NiAu2Ag3Pd6In3 (Cm)

NiAu2Ag3Pd6In3 was built from AuAgCu2In (R3m; itself made from Ag4In by substitution) by replacing Cu by Pd, then replacing 33.3% of the Au by Ni in an ordered pattern.

The geometry is from r2SCAN (VASP, 450 eV cutoff) under symmetry constraints. Values from PBEsol (VASP) and the machine-learned potential MACE-MPA-0 follow a separate relaxation.

Computing times, on virtual CPUs of a shared Intel Xeon server
Method | k-points | One run
r2SCAN (VASP) | 7×7×3 | not given
r2SCAN (GPAW) | 7×7×3 | 58 min on 8 CPUs
PBEsol (VASP) | 7×7×3 | not given
MS1 (VASP) | 7×7×3 | not given
MACE-MPA-0 | n/a | under 1 s on 1 CPU
One run is the wall time to compute the 15-atom cell from scratch, at fixed geometry with those k-points, plus any analysis of its bands, orbitals and charges, which differs between methods.

r2SCAN tends to overstate a metal's moments. The spins were started parallel, and another order may lie lower. A review of the runs doubts the spin moment per atom and formation energy from r2SCAN (VASP), as the run may have ended in a false, metastable or unconverged electronic or spin state.

The crystal is monoclinic (Cm). Its primitive cell in extended XYZ format, in Å:
15
Lattice="-0.0032 5.126 -0.0012 4.4345 2.5602 -0.0024 -1.4736 -0.8508 -11.1886" pbc="T T T"
Pd 2.963 3.466 -8.888
Pd -0.045 3.393 -8.888
Pd 1.523 5.961 -8.888
Pd 2.956 6.779 -4.579
Pd -0.046 1.738 -4.576
Pd 1.523 4.298 -4.573
Ag 2.957 3.409 -2.343
Ag 0.003 3.42 -2.339
Ag 1.473 0.858 -2.342
In 2.96 1.712 -11.069
In 0.005 1.709 -11.068
In 1.477 4.271 -11.051
Ni 2.953 5.123 -6.691
Au 0.004 5.127 -6.716
Au 1.481 2.568 -6.716

At 0 K, MACE-MPA-0 finds no imaginary vibration in a supercell of 60 atoms.

Property | Method and value
Formation energy (eV/atom) | r2SCAN gives −0.036, PBEsol gives −0.021, MACE-MPA-0 gives −0.021
Spin moment per atom (μB) | r2SCAN gives 0.07, PBEsol gives 0.02
Volume per atom (Å³) | r2SCAN gives 16.96, PBEsol gives 16.36, MACE-MPA-0 gives 17.43
Bulk modulus (GPa) | MACE-MPA-0 gives 99

It has no band gap in r2SCAN, and the states at the Fermi level are mainly Pd d and Ni d.